Tetragonal Ca2Mn6P5 from first principles

The starting structure is that of Sr2Cu6P5 (I4/mmm), with Cu replaced by Mn, and Sr replaced by Ca.

VASP relaxed the atoms and the lattice in PBE, with PBE PAW potentials (P, Ca_pv, Mn_pv), a 520 eV cutoff, Gaussian smearing of 0.1 eV and 7×7×7 k-points along the computed cell's own vectors. The spins are collinear and spin–orbit coupling is left out, so no moment has an orbital part. An atom's moment is the part within a sphere round it, so the atoms' moments needn't add up to the cell's. In a test, such moments on V to Ni lay typically 0.2 to 0.4 μB from measured ordered moments. In a test, a search of spin orders like the one below ended with antiparallel spins for three in four known antiferromagnets, and with parallel ones for seven in eight ferromagnets.

Computing times, on virtual CPUs of a shared server
Method | k-points | Work | Runs | Total CPU time
PBE (VASP) | 7×7×7 | 1 cell of 13 atoms, relaxed | 7 | 4.2 h
A total includes any relaxation, mostly from another method's geometry, and further runs for band edges, spin states, other properties or references, whose cells and meshes can differ.

The PBE formation energy is against the pure elements, each relaxed by the same method, and has no fitted corrections. In a test on known compounds, such values lay typically 0.05 eV per atom from measured enthalpies, and over 0.18 in one case of ten. It doesn't show whether the crystal is stable against other compounds.

The crystal is tetragonal, I4/mmm (No. 139), with a = 3.769 Å, c = 27.358 Å. These and the sites are of the conventional cell, and the computed one has 13 atoms.

Element | Site | Position | Spin moment in PBE (μB)
P | 2b | 0, 0, 1/2 | −0.11
P | 4e | 0, 0, 0.0965 | −0.08
P | 4e | 0, 0, 0.2039 | −0.08
Ca | 4e | 0, 0, 0.3498 | 0.00
Mn | 8g | 0, 1/2, 0.0491 | 1.91
Mn | 4d | 0, 1/2, 1/4 | 1.56

Property | Method and value
Net spin moment of the 13-atom cell | PBE gives 10.67 μB
Formation energy | PBE gives −0.685 eV/atom
Volume | PBE gives 14.95 Å³ per atom

In PBE the state given has parallel spins, and no gap or one of under 0.1 eV. Its spins started with sizes of 4 μB on Mn. The crystal was first relaxed from a start with parallel spins, and two other patterns of signs were then tried at that geometry. The first state is the one given. The nearest other had antiparallel spins that cancel, and lay within 1 meV per atom of Mn of it, above or below. So small a difference leaves the true order open. The relaxation kept the symmetry of the atoms and their starting spins. Any distortions of under 0.02 Å were then averaged out.